Relaxed structures: HgZnTe2

In HgZnTe2, one Te atom in 18 (next to 1 Hg and 3 Zn) was replaced by Cl, As or Sb. All runs used one cell of 36 atoms, in which the atoms and the lattice relaxed.

Cl substituting for Te (next to 1 Hg and 3 Zn) in HgZnTe2 (P3m1), 1 in 18, relaxed in PBEsol (VASP):
36
Lattice="0.0606 7.7251 7.2791 -6.7204 3.8101 -7.2791 -6.8146 -3.9344 7.2993" pbc="T T T"
Te -9.041 2.376 -4.483
Te -4.536 2.599 -4.391
Te -8.872 5.13 -1.061
Te -4.432 5.125 -1.064
Te -6.657 8.978 -1.064
Te -11.115 1.12 -0.988
Te -6.785 1.181 -1.005
Te -2.297 1.236 -1.001
Hg -4.567 2.531 -0.034
Hg -8.961 2.586 0.054
Hg -6.585 6.45 0.086
Te -4.621 2.55 2.796
Te -9.005 2.535 2.851
Cl -13.068 2.707 2.884
Te -11.185 6.312 2.851
Te -2.175 6.341 2.888
Te -6.709 6.379 2.868
Te -6.826 -1.379 2.958
Zn -6.815 1.242 3.643
Zn -11.249 1.307 3.592
Zn -4.457 5.117 3.637
Zn -6.675 8.96 3.637
Zn -8.949 5.086 3.662
Zn -2.843 0.921 3.762
Te -6.745 1.382 6.291
Te -8.96 5.079 6.311
Te -4.528 5.102 6.274
Hg -6.747 -1.333 6.55
Hg -2.25 6.348 7.245
Hg -4.4 2.515 7.333
Hg -9.076 2.505 7.399
Hg -11.248 6.265 7.399
Hg -6.741 6.36 7.445
Zn -6.651 1.173 10.871
Zn -9.054 5.025 10.914
Zn -4.49 5.046 10.922

As substituting for Te (next to 1 Hg and 3 Zn) in HgZnTe2 (P3m1), 1 in 18, relaxed in PBEsol (VASP):
{"group": "R3m", "cell": {"a": 13.175, "c": 21.984}, "sites": [["As", "3a", 0, 0, 0.0241], ["Hg", "3a", 0, 0, 0.2257], ["Hg", "3a", 0, 0, 0.5564], ["Hg", "3a", 0, 0, 0.9094], ["Hg", "18c", 0.0032, 0.3353, 0.5582], ["Te", "3a", 0, 0, 0.352], ["Te", "3a", 0, 0, 0.6832], ["Te", "9b", 0.2131, 0.1065, 0.8406], ["Te", "9b", 0.2214, 0.4428, 0.1733], ["Te", "9b", 0.2221, 0.4442, 0.8399], ["Te", "18c", 0.0031, 0.3348, 0.6849], ["Zn", "9b", 0.2063, 0.1031, 0.0527], ["Zn", "9b", 0.2214, 0.4429, 0.0531], ["Zn", "9b", 0.2221, 0.4443, 0.3874]]}

Sb substituting for Te (next to 1 Hg and 3 Zn) in HgZnTe2 (P3m1), 1 in 18, relaxed in PBEsol (VASP):
{"group": "R3m", "cell": {"a": 13.242, "c": 22.04}, "sites": [["Hg", "3a", 0, 0, 0.2238], ["Hg", "3a", 0, 0, 0.5568], ["Hg", "3a", 0, 0, 0.9029], ["Hg", "18c", 0.0037, 0.3346, 0.5583], ["Sb", "3a", 0, 0, 0.0239], ["Te", "3a", 0, 0, 0.351], ["Te", "3a", 0, 0, 0.6837], ["Te", "9b", 0.2162, 0.1081, 0.8395], ["Te", "9b", 0.221, 0.4419, 0.8416], ["Te", "9b", 0.2216, 0.4433, 0.1736], ["Te", "18c", 0.0001, 0.3343, 0.3515], ["Zn", "9b", 0.2185, 0.1093, 0.0548], ["Zn", "9b", 0.2219, 0.4437, 0.3867], ["Zn", "9b", 0.222, 0.444, 0.0535]]}
